Relaxed structures: SrInAs

In SrInAs, every As atom was replaced by P or Bi. Each began in the structure of SrInAs, and the atoms and the lattice relaxed within its symmetry.

SrInAs (P3m1), relaxed in r2SCAN (VASP):
{"group": "P3m1", "cell": {"a": 4.321, "c": 5.605}, "sites": [["As", "1a", 0, 0, 0.6757], ["In", "1c", "2/3", "1/3", 0.446], ["Sr", "1b", "1/3", "2/3", 0.0011]]}

SrInAs (P3m1), relaxed in WC (SIESTA):
{"group": "P3m1", "cell": {"a": 4.307, "c": 5.5}, "sites": [["As", "1a", 0, 0, 0.677], ["In", "1c", "2/3", "1/3", 0.4415], ["Sr", "1b", "1/3", "2/3", 0.0044]]}

SrInP (P3m1), relaxed in PBEsol (VASP):
{"group": "P3m1", "cell": {"a": 4.15, "c": 5.552}, "sites": [["In", "1c", "2/3", "1/3", 0.4519], ["P", "1a", 0, 0, 0.6769], ["Sr", "1b", "1/3", "2/3", 0.9939]]}

SrInP (P3m1), relaxed in WC (SIESTA):
{"group": "P3m1", "cell": {"a": 4.173, "c": 5.55}, "sites": [["In", "1c", "2/3", "1/3", 0.4491], ["P", "1a", 0, 0, 0.6782], ["Sr", "1b", "1/3", "2/3", 0.9954]]}

SrInBi (P3m1), relaxed in PBEsol (VASP):
{"group": "P3m1", "cell": {"a": 4.74, "c": 5.21}, "sites": [["Bi", "1a", 0, 0, 0.6645], ["In", "1c", "2/3", "1/3", 0.4135], ["Sr", "1b", "1/3", "2/3", 0.0448]]}

SrInBi (P3m1), relaxed in WC (SIESTA):
{"group": "P3m1", "cell": {"a": 4.763, "c": 5.192}, "sites": [["Bi", "1a", 0, 0, 0.6678], ["In", "1c", "2/3", "1/3", 0.4115], ["Sr", "1b", "1/3", "2/3", 0.0436]]}

SrInP (P3m1), held on the lattice of SrInAs, relaxed in r2SCAN (VASP):
{"group": "P3m1", "cell": {"a": 4.321, "c": 5.607}, "sites": [["In", "1c", "2/3", "1/3", 0.4543], ["P", "1a", 0, 0, 0.6785], ["Sr", "1b", "1/3", "2/3", 0.99]]}

SrInP (P3m1), held on the lattice of SrInAs, relaxed in PBEsol (VASP):
{"group": "P3m1", "cell": {"a": 4.292, "c": 5.491}, "sites": [["In", "1c", "2/3", "1/3", 0.4528], ["P", "1a", 0, 0, 0.6782], ["Sr", "1b", "1/3", "2/3", 0.9918]]}

SrInP (P3m1), held on the lattice of SrInAs, relaxed in WC (SIESTA):
{"group": "P3m1", "cell": {"a": 4.307, "c": 5.5}, "sites": [["In", "1c", "2/3", "1/3", 0.45], ["P", "1a", 0, 0, 0.6796], ["Sr", "1b", "1/3", "2/3", 0.9931]]}
